Monoclinic Li2Sn3PbTe6 from first principles

This crystal was modelled from Ag2Sn3GeTe6 (C2/m) by replacing Ag by Li, then replacing Ge by Pb.

VASP relaxed the cell in r2SCAN, with PBE PAW potentials (Li_sv, Sn_d, Te, Pb_d), a 520 eV cutoff, Gaussian smearing of 0.1 eV. A copy was also relaxed with PBEsol (VASP).

Computing times, on virtual CPUs of a shared Intel Xeon server
Method | k-points | One run
r2SCAN (VASP) | 8×4×8 | not given
r2SCAN (GPAW) | 8×4×8 | 18 min on 8 CPUs
PBEsol (VASP) | 8×4×8 | not given
SCAN (VASP) | 8×4×8 | not given
TASK (VASP) | 8×4×8 | not given
HSE06 (VASP) | 8×4×8 | not given
One run is the wall time to compute the 12-atom cell from scratch, at fixed geometry with those k-points, plus any analysis of its bands, orbitals and charges, which differs between methods. HSE06 (VASP) takes its exact exchange from every second k-point along each axis.

The density of states is a broadened average over interpolated bands, and can be 20% or more from the value at the Fermi level itself.

Method | Formation energy (eV/atom) | Volume per atom (Å³) | Density of states within 0.4 eV of E_F (states/eV per atom)
r2SCAN | −0.488 | 29.86 | 0.36
PBEsol | −0.432 | 28.70 | 0.36

It has no band gap in r2SCAN, and the states at the Fermi level are mainly Te p and Sn s. It has none in HSE06 either. The machine-learned potential PET-OMAD-S has no result, as its relaxation didn't settle in 90 steps.

The crystal is monoclinic (C2/m). Its primitive cell in POSCAR format:
Li2Sn3PbTe6
1.0
0 4.3616 0
-2.0817 0 8.6154
9.5709 -2.1808 -0.1428
Pb Li Sn Te
1 2 3 6
Direct
0 0.5 0
0.3284 0.162 0.6569
0.6716 0.838 0.3431
0 0 0
0.3339 0.6697 0.6679
0.6661 0.3303 0.3321
0.1706 0.5922 0.3413
0.8294 0.4078 0.6587
0.1677 0.0846 0.3354
0.8323 0.9154 0.6646
0.4932 0.238 0.9865
0.5068 0.762 0.0135